Relaxed structures: MgZn7S5Se3

In MgZn7S5Se3, every Zn atom was replaced by Cu, Cd or Hg. Each began in the structure of MgZn7S5Se3, and the atoms and the lattice relaxed within its symmetry.

MgZn7S5Se3 (P3m1), relaxed in PBEsol (VASP):
{"group": "P3m1", "cell": {"a": 3.88, "c": 25.536}, "sites": [["Mg", "1a", 0, 0, 0.0043], ["S", "1a", 0, 0, 0.1003], ["S", "1b", "1/3", "2/3", 0.2201], ["S", "1b", "1/3", "2/3", 0.4697], ["S", "1b", "1/3", "2/3", 0.8389], ["S", "1c", "2/3", "1/3", 0.719], ["Se", "1a", 0, 0, 0.5935], ["Se", "1c", "2/3", "1/3", 0.3442], ["Se", "1c", "2/3", "1/3", 0.9625], ["Zn", "1a", 0, 0, 0.4979], ["Zn", "1b", "1/3", "2/3", 0.1292], ["Zn", "1b", "1/3", "2/3", 0.3791], ["Zn", "1b", "1/3", "2/3", 0.7477], ["Zn", "1c", "2/3", "1/3", 0.2484], ["Zn", "1c", "2/3", "1/3", 0.6284], ["Zn", "1c", "2/3", "1/3", 0.8671]]}

MgCu7S5Se3 (P3m1), relaxed in PBEsol (VASP):
{"group": "P3m1", "cell": {"a": 3.711, "c": 24.837}, "sites": [["Cu", "1a", 0, 0, 0.4948], ["Cu", "1b", "1/3", "2/3", 0.1323], ["Cu", "1b", "1/3", "2/3", 0.3831], ["Cu", "1b", "1/3", "2/3", 0.7446], ["Cu", "1c", "2/3", "1/3", 0.2486], ["Cu", "1c", "2/3", "1/3", 0.6283], ["Cu", "1c", "2/3", "1/3", 0.863], ["Mg", "1a", 0, 0, 0.0102], ["S", "1a", 0, 0, 0.1073], ["S", "1b", "1/3", "2/3", 0.2233], ["S", "1b", "1/3", "2/3", 0.4714], ["S", "1b", "1/3", "2/3", 0.8344], ["S", "1c", "2/3", "1/3", 0.7163], ["Se", "1a", 0, 0, 0.5907], ["Se", "1c", "2/3", "1/3", 0.3438], ["Se", "1c", "2/3", "1/3", 0.9582]]}

MgCd7S5Se3 (P3m1), relaxed in PBEsol (VASP):
{"group": "P3m1", "cell": {"a": 4.182, "c": 27.287}, "sites": [["Cd", "1a", 0, 0, 0.4981], ["Cd", "1b", "1/3", "2/3", 0.1215], ["Cd", "1b", "1/3", "2/3", 0.3763], ["Cd", "1b", "1/3", "2/3", 0.7526], ["Cd", "1c", "2/3", "1/3", 0.2436], ["Cd", "1c", "2/3", "1/3", 0.6308], ["Cd", "1c", "2/3", "1/3", 0.8748], ["Mg", "1a", 0, 0, 0.0025], ["S", "1a", 0, 0, 0.092], ["S", "1b", "1/3", "2/3", 0.2142], ["S", "1b", "1/3", "2/3", 0.4688], ["S", "1b", "1/3", "2/3", 0.8454], ["S", "1c", "2/3", "1/3", 0.7233], ["Se", "1a", 0, 0, 0.5947], ["Se", "1c", "2/3", "1/3", 0.3402], ["Se", "1c", "2/3", "1/3", 0.9715]]}

MgHg7S5Se3 (P3m1), relaxed in PBEsol (VASP):
{"group": "P3m1", "cell": {"a": 4.215, "c": 27.457}, "sites": [["Hg", "1a", 0, 0, 0.4979], ["Hg", "1b", "1/3", "2/3", 0.1202], ["Hg", "1b", "1/3", "2/3", 0.376], ["Hg", "1b", "1/3", "2/3", 0.7533], ["Hg", "1c", "2/3", "1/3", 0.2423], ["Hg", "1c", "2/3", "1/3", 0.6314], ["Hg", "1c", "2/3", "1/3", 0.8763], ["Mg", "1a", 0, 0, 0.0024], ["S", "1a", 0, 0, 0.0915], ["S", "1b", "1/3", "2/3", 0.2133], ["S", "1b", "1/3", "2/3", 0.4684], ["S", "1b", "1/3", "2/3", 0.8464], ["S", "1c", "2/3", "1/3", 0.7237], ["Se", "1a", 0, 0, 0.5947], ["Se", "1c", "2/3", "1/3", 0.3395], ["Se", "1c", "2/3", "1/3", 0.9732]]}
